Computed properties of CsNaLi2Sn2S4 (Cm)

CsNaLi2Sn2S4 was built from KLiSnS2 (C2/m) by replacing 50% of the K by Cs in an ordered pattern, then replacing K by Na.

Method
Structure relaxed by PBEsol in our DFT code. Also run on that structure: the hybrid HSE06 (VASP). Relaxed separately: the machine-learned potential MACE-MPA-0.

Computing times, on virtual CPUs of a shared AMD EPYC server
Method | k-points | One run
PBEsol (our DFT code) | 6×6×3 | 50 s on 1 CPU
r2SCAN (our DFT code) | 6×6×3 | 53 s on 1 CPU
HSE06 (VASP) | 4×4×2 | not given
MACE-MPA-0 | n/a | under 1 s on 1 CPU
One run is the wall time to compute the 10-atom cell from scratch, at fixed geometry with those k-points, plus any analysis of its bands, orbitals and charges, which differs between methods. Semilocal runs correct the energies, forces and stresses of HSE06 (VASP) for a coarse k-mesh, and a single run's time leaves them out.

An atom moved by 1.8 Å as the cell relaxed, so its bonds may not be those that it was built with. The cell's proportions changed by 63% as it relaxed. The formation energy's elemental references include the S8 molecule. The HSE06 k-mesh is coarse, which can put its gap about 0.05 eV off.

Structure
The crystal is monoclinic (Cm). Its primitive cell in extended XYZ format, in Å:
10
Lattice="0 -3.9226 0 -9.6599 1.9613 0.3216 2.2189 0 -7.0794" pbc="T T T"
Li -5.267 -1.961 -0.227
Li -1.753 0 -5.895
S -5.521 -1.961 -2.728
S -0.908 0 -3.577
S -0.68 -1.961 -6.936
S -4.089 0 -6.558
Cs -6.923 -1.961 -6.474
Na -3.251 0 -1.978
Sn 0.416 -1.961 -4.585
Sn -7.009 0 -1.909

Stability
At 0 K, PBEsol finds a vibration that is very soft or unstable.

Properties
Property | PBEsol | HSE06 | MACE-MPA-0
Band gap (eV) | 1.38 | 2.08 | n/a
Formation energy (eV/atom) | −0.921 | n/a | −0.914
Volume per atom (Å³) | 26.54 | n/a | 29.11
Bulk modulus (GPa) | 11 | n/a | 14
Harmonic-mean electron mass (m_e) | 0.449 | n/a | n/a

In PBEsol the gap is indirect; the valence edge is mainly S p and Sn s. Local-orbital PBEsol in the program CP2K has no result, as its relaxation didn't settle in 14 steps. TM in the program VASP has no result, as its relaxation didn't settle in 14 steps.